Relaxed structures: NaLaHf2O6

Hydrostatic pressure was applied to NaLaHf2O6. The atoms and the lattice relaxed at each pressure.

NaLaHf2O6 (Amm2), at 2 GPa, relaxed in PBE (VASP):
{"group": "Amm2", "cell": {"a": 8.25, "b": 5.745, "c": 5.799}, "sites": [["Hf", "4c", 0.2549, 0, 0.5036], ["La", "2a", 0, 0, 0.9715], ["Na", "2b", 0.5, 0, 0.9576], ["O", "2a", 0, 0, 0.5285], ["O", "2b", 0.5, 0, 0.5233], ["O", "8f", 0.2223, 0.2434, 0.7674]]}

NaLaHf2O6 (Amm2), at 4 GPa, relaxed in PBE (VASP):
{"group": "Amm2", "cell": {"a": 8.224, "b": 5.723, "c": 5.765}, "sites": [["Hf", "4c", 0.255, 0, 0.5036], ["La", "2a", 0, 0, 0.9763], ["Na", "2b", 0.5, 0, 0.9622], ["O", "2a", 0, 0, 0.5262], ["O", "2b", 0.5, 0, 0.5234], ["O", "8f", 0.2218, 0.2443, 0.7656]]}

NaLaHf2O6 (Amm2), at 6 GPa, relaxed in PBE (VASP):
{"group": "Amm2", "cell": {"a": 8.2, "b": 5.702, "c": 5.735}, "sites": [["Hf", "4c", 0.2551, 0, 0.5037], ["La", "2a", 0, 0, 0.981], ["Na", "2b", 0.5, 0, 0.9665], ["O", "2a", 0, 0, 0.5239], ["O", "2b", 0.5, 0, 0.5236], ["O", "8f", 0.2214, 0.2453, 0.7638]]}
